Relaxed structures: MgZn4Se5

In MgZn4Se5, every Mg atom was replaced by Ca, Cd or Sn. Each began in the structure of MgZn4Se5, and the atoms and the lattice relaxed within its symmetry.

MgZn4Se5 (I-4m2), relaxed in HSE06:
{"group": "I-4m2", "cell": {"a": 4.061, "c": 28.834}, "sites": [["Mg", "2b", 0, 0, 0.5], ["Se", "2d", 0, 0.5, 0.75], ["Se", "4f", 0, 0.5, 0.152], ["Se", "4f", 0, 0.5, 0.5539], ["Zn", "4e", 0, 0, 0.103], ["Zn", "4e", 0, 0, 0.299]]}

MgZn4Se5 (I-4m2), relaxed in r2SCAN+rVV10:
{"group": "I-4m2", "cell": {"a": 4.024, "c": 28.563}, "sites": [["Mg", "2b", 0, 0, 0.5], ["Se", "2d", 0, 0.5, 0.75], ["Se", "4f", 0, 0.5, 0.1524], ["Se", "4f", 0, 0.5, 0.5544], ["Zn", "4e", 0, 0, 0.1035], ["Zn", "4e", 0, 0, 0.2988]]}

CaZn4Se5 (I-4m2), relaxed in PBEsol:
{"group": "I-4m2", "cell": {"a": 4.061, "c": 29.579}, "sites": [["Ca", "2b", 0, 0, 0.5], ["Se", "2d", 0, 0.5, 0.75], ["Se", "4f", 0, 0.5, 0.1571], ["Se", "4f", 0, 0.5, 0.5639], ["Zn", "4e", 0, 0, 0.1106], ["Zn", "4e", 0, 0, 0.2965]]}

CaZn4Se5 (I-4m2), relaxed in r2SCAN+rVV10:
{"group": "I-4m2", "cell": {"a": 4.069, "c": 29.628}, "sites": [["Ca", "2b", 0, 0, 0.5], ["Se", "2d", 0, 0.5, 0.75], ["Se", "4f", 0, 0.5, 0.1573], ["Se", "4f", 0, 0.5, 0.564], ["Zn", "4e", 0, 0, 0.1108], ["Zn", "4e", 0, 0, 0.2964]]}

CdZn4Se5 (I-4m2), relaxed in r2SCAN+rVV10:
{"group": "I-4m2", "cell": {"a": 4.04, "c": 28.841}, "sites": [["Cd", "2b", 0, 0, 0.5], ["Se", "2d", 0, 0.5, 0.75], ["Se", "4f", 0, 0.5, 0.1538], ["Se", "4f", 0, 0.5, 0.5578], ["Zn", "4e", 0, 0, 0.1056], ["Zn", "4e", 0, 0, 0.2981]]}

SnZn4Se5 (I-4m2), unstable to distortion according to a learned potential, relaxed in r2SCAN+rVV10:
{"group": "I-4m2", "cell": {"a": 4.04, "c": 30.447}, "sites": [["Se", "2d", 0, 0.5, 0.75], ["Se", "4f", 0, 0.5, 0.1589], ["Se", "4f", 0, 0.5, 0.5677], ["Sn", "2b", 0, 0, 0.5], ["Zn", "4e", 0, 0, 0.1133], ["Zn", "4e", 0, 0, 0.2956]]}

CdZn4Se5 (I-4m2), held on the lattice of MgZn4Se5, relaxed in HSE06:
{"group": "I-4m2", "cell": {"a": 4.061, "c": 28.834}, "sites": [["Cd", "2b", 0, 0, 0.5], ["Se", "2d", 0, 0.5, 0.75], ["Se", "4f", 0, 0.5, 0.1535], ["Se", "4f", 0, 0.5, 0.5573], ["Zn", "4e", 0, 0, 0.1052], ["Zn", "4e", 0, 0, 0.2982]]}

CdZn4Se5 (I-4m2), held on the lattice of MgZn4Se5, relaxed in PBEsol:
{"group": "I-4m2", "cell": {"a": 4.02, "c": 28.561}, "sites": [["Cd", "2b", 0, 0, 0.5], ["Se", "2d", 0, 0.5, 0.75], ["Se", "4f", 0, 0.5, 0.1537], ["Se", "4f", 0, 0.5, 0.5576], ["Zn", "4e", 0, 0, 0.1054], ["Zn", "4e", 0, 0, 0.2982]]}

CdZn4Se5 (I-4m2), held on the lattice of MgZn4Se5, relaxed in r2SCAN:
{"group": "I-4m2", "cell": {"a": 4.041, "c": 28.676}, "sites": [["Cd", "2b", 0, 0, 0.5], ["Se", "2d", 0, 0.5, 0.75], ["Se", "4f", 0, 0.5, 0.1538], ["Se", "4f", 0, 0.5, 0.5578], ["Zn", "4e", 0, 0, 0.1056], ["Zn", "4e", 0, 0, 0.2981]]}

CdZn4Se5 (I-4m2), held on the lattice of MgZn4Se5, relaxed in r2SCAN+rVV10:
{"group": "I-4m2", "cell": {"a": 4.024, "c": 28.563}, "sites": [["Cd", "2b", 0, 0, 0.5], ["Se", "2d", 0, 0.5, 0.75], ["Se", "4f", 0, 0.5, 0.1538], ["Se", "4f", 0, 0.5, 0.5579], ["Zn", "4e", 0, 0, 0.1057], ["Zn", "4e", 0, 0, 0.2981]]}
